Computed properties of Ti2V2Ir (I4/mmm)

The starting structure is a calculated one from the Alexandria database (agm005853585).

The geometry is from r2SCAN (VASP, 500 eV cutoff) under symmetry constraints. Values from PBEsol (VASP) and the machine-learned potential PET-OMAD-S follow a separate relaxation.

Computing times, on virtual CPUs of a shared Intel Xeon server
Method | k-points | One run
r2SCAN (VASP) | 11×11×11 | 4.7 min on 1 CPU
PBEsol (VASP) | 11×11×11 | 2.1 min on 1 CPU
PET-OMAD-S | n/a | under 1 s on 1 CPU
One run is the wall time to compute the 5-atom cell from scratch, at fixed geometry with those k-points, plus any analysis of its bands, orbitals and charges, which differs between methods.

The density of states is a broadened average over interpolated bands, and can be 20% or more from the value at the Fermi level itself.

data_Ti2V2Ir
_symmetry_space_group_name_H-M 'I4/mmm'
_symmetry_Int_Tables_number 139
_cell_length_a 3.062
_cell_length_b 3.062
_cell_length_c 15.475
_cell_angle_alpha 90
_cell_angle_beta 90
_cell_angle_gamma 90
loop_
_atom_site_label
_atom_site_fract_x
_atom_site_fract_y
_atom_site_fract_z
Ti1 0 0 0.3972
V1 0 0 0.2072
Ir1 0 0 0

Property | r2SCAN | PBEsol | PET-OMAD-S
Formation energy (eV/atom) | −0.488 | −0.446 | −0.438
Volume per atom (Å³) | 14.51 | 14.12 | 14.10
Bulk modulus (GPa) | n/a | 197 | 173
Density of states at E_F (states/eV per atom) | 0.96 | 0.99 | n/a
Shear modulus (GPa) | n/a | 81 | 53
Debye temperature from elasticity (K) | n/a | 409 | 334
Highest phonon at Γ (cm⁻¹) | n/a | 332 | 312

It has no band gap in r2SCAN, and the states at the Fermi level are mainly V d and Ti d.

At 0 K, PBEsol finds no imaginary vibration at the zone centre.